Hexagonal Ba2SrCl6 from first principles

This crystal was derived from BaCl2 (P-62m) by replacing 33.3% of the Ba by Sr in an ordered pattern.

The geometry is from PBEsol (Quantum ESPRESSO, 40 Ry cutoff) under symmetry constraints. Single-point runs followed with G0W0@PBE (VASP) and rSCAN (GPAW). Values from the machine-learned potential MACE-MPA-0 follow a separate relaxation.

Computing times, on virtual CPUs of a shared server
Method | k-points | One run
PBEsol (Quantum ESPRESSO) | 4×4×6 | not given
rSCAN (GPAW) | 4×4×6 | 4.2 min on 2 CPUs
HSE06@PBE (GPAW) | 2×2×4 | 2.1 min on 2 CPUs
G0W0@PBE (VASP) | 2×2×3 | not given
MACE-MPA-0 | n/a | under 1 s on 1 CPU
One run is the wall time to compute the 9-atom cell from scratch, at fixed geometry with those k-points, plus any analysis of its bands, orbitals and charges, which differs between methods.

The G0W0@PBE gap is rough, as its k-mesh is coarse.

The crystal is hexagonal, P-62m (No. 189), with a = 7.932 Å, c = 4.423 Å. Its sites are Cl 3f (0, 0.2478, 0), 3g (0, 0.5937, 1/2); Sr 1b (0, 0, 1/2); Ba 2c (1/3, 2/3, 0).

At 0 K, PBEsol finds no imaginary vibration at the zone centre. Its PBEsol energy of mixing from BaCl2 and SrCl2 in the P-62m structure is −6 meV/atom.

Property | Method and value
Band gap (eV) | PBEsol gives 4.23, G0W0@PBE gives 6.54, rSCAN gives 4.83
Formation energy (eV/atom) | PBEsol gives −2.615, MACE-MPA-0 gives −2.635
Volume per atom (Å³) | PBEsol gives 26.78, MACE-MPA-0 gives 28.77
Mean static permittivity | PBEsol gives 10.1
Bulk modulus (GPa) | PBEsol gives 40, MACE-MPA-0 gives 33
Harmonic-mean electron mass (m_e) | PBEsol gives 0.575, rSCAN gives 0.572
Harmonic-mean hole mass (m_e) | PBEsol gives 1.15, rSCAN gives 1.21
Mean electronic permittivity | PBEsol gives 3.43
Shear modulus (GPa) | PBEsol gives 18, MACE-MPA-0 gives 14
Debye temperature from elasticity (K) | PBEsol gives 236, MACE-MPA-0 gives 215

In PBEsol the gap is direct; the valence edge is mainly Cl p; the conduction edge is mainly Ba d.